Computed properties of CoPdPt6Ge4 (Pm)

This crystal was derived from PdPt3Ge2 (Pmc21) by replacing 50% of the Pd by Ni in an ordered pattern, then replacing Ni by Co.

Structure relaxed by PBEsol in our DFT code. Also run on that structure: the hybrid HSE06 (our DFT code). Relaxed separately: the machine-learned potential SevenNet-0 and optPBE-vdW (VASP).

Computing times, on virtual CPUs of a shared AMD EPYC server
Method | k-points | One run
PBEsol (our DFT code) | 9×4×4 | 2 min on 1 CPU
optPBE-vdW (VASP) | 9×4×4 | not given
r2SCAN (VASP) | 9×4×4 | not given
HSE06 (our DFT code) | 9×4×4 | 4.6 min on 6 CPUs
SevenNet-0 | n/a | under 1 s on 1 CPU
One run is the wall time to compute the 12-atom cell from scratch, at fixed geometry with those k-points, plus any analysis of its bands, orbitals and charges, which differs between methods.

The cell's proportions changed by 35% as it relaxed. The properties listed below are for a state with no moment on Co. HSE06 tends to make a metal's bands too wide and its moments too large, so a GGA is often nearer to measurement. optPBE-vdW is a nonlocal van der Waals functional whose exchange was fitted to molecular dimers. The density of states is a broadened average over interpolated bands, and can be 20% or more from the value at the Fermi level itself.

Formation energy (eV/atom): PBEsol gives −0.344, SevenNet-0 gives −0.379
Volume per atom (Å³): PBEsol gives 14.74, SevenNet-0 gives 15.59, optPBE-vdW gives 15.74
Bulk modulus (GPa): SevenNet-0 gives 126
Density of states within 0.4 eV of E_F (states/eV per atom): PBEsol gives 0.35, HSE06 gives 0.20, optPBE-vdW gives 0.40

It has no band gap in PBEsol, and the states at the Fermi level are mainly Pt d and Co d. It has none in HSE06 either.

At 0 K, SevenNet-0 finds a vibration that is very soft or unstable.

The crystal is monoclinic (Pm). Its primitive cell in POSCAR format:
CoPdPt6Ge4
1.0
3.9403 0 0
0 7.6573 0.058
0 0.0459 5.8624
Ge Co Pd Pt
4 1 1 6
Direct
0 0.3538 0.1874
0 0.6344 0.685
0.5 0.1334 0.7532
0.5 0.8734 0.2142
0 0.0721 0.0058
0 0.9327 0.4887
0 0.3155 0.6193
0 0.6765 0.1074
0.5 0.1781 0.3179
0.5 0.8209 0.8038
0.5 0.431 0.9274
0.5 0.5781 0.4247